AuAlClBr3 (P1)

The starting structure is a calculated one from the Open Quantum Materials Database.

The geometry is from HSE06+D3 (VASP, 450 eV cutoff). Values from r2SCAN+D3(BJ) (our DFT code) and the machine-learned potential PET-OMAD-S+D3(BJ) follow a separate relaxation.

Computing times, on virtual CPUs of a shared AMD EPYC server
Method | k-points | One run
HSE06+D3 (VASP) | 3×3×3 | not given
r2SCAN+D3(BJ) (our DFT code) | 5×5×5 | 80 s on 1 CPU
r2SCAN+D4 (our DFT code) | 5×5×5 | 37 s on 1 CPU
TASK (VASP) | 5×5×5 | not given
PET-OMAD-S+D3(BJ) | n/a | under 1 s on 1 CPU
One run is the wall time to compute the 6-atom cell from scratch, at fixed geometry with those k-points, plus any analysis of its bands, orbitals and charges, which differs between methods. Semilocal runs correct the energies, forces and stresses of HSE06+D3 (VASP) for a coarse k-mesh, and a single run's time leaves them out.

The formation energy's elemental references include the Br2 molecule. HSE06+D3 (VASP): In tests on layered crystals, this functional mostly had a layer's own lattice within 1%, but put the layers 2 to 3% too far apart. The HSE06+D3 k-mesh is coarse, which can put its gap about 0.05 eV off.

data_AuAlClBr3
_symmetry_space_group_name_H-M 'P1'
_symmetry_Int_Tables_number 1
_cell_length_a 5.737
_cell_length_b 6.368
_cell_length_c 6.983
_cell_angle_alpha 116.07
_cell_angle_beta 113.95
_cell_angle_gamma 91.14
loop_
_atom_site_label
_atom_site_fract_x
_atom_site_fract_y
_atom_site_fract_z
Al1 0.8692 0.3569 0.7131
Cl1 0.5584 0.4601 0.511
Br1 0.7631 0.2998 0.9865
Br2 0.2514 0.6823 0.9755
Br3 0.9835 0.0291 0.499
Au1 0.0162 0.9996 0.0009

Property | HSE06+D3 | r2SCAN+D3(BJ) | PET-OMAD-S+D3(BJ)
Band gap (eV) | 3.90 | 2.76 | n/a
Formation energy (eV/atom) | n/a | −1.083 | −0.905
Volume per atom (Å³) | 33.87 | 30.98 | 27.81
Bulk modulus (GPa) | n/a | n/a | 13
Harmonic-mean electron mass (m_e) | n/a | 0.426 | n/a

In HSE06+D3 the gap is indirect; the conduction edge is mainly Au s, Au d and Br p. TASK in the program VASP disagrees on the harmonic-mean electron mass, giving 0.662 m_e.

At 0 K, rVV10 in our DFT code finds no imaginary vibration at the zone centre.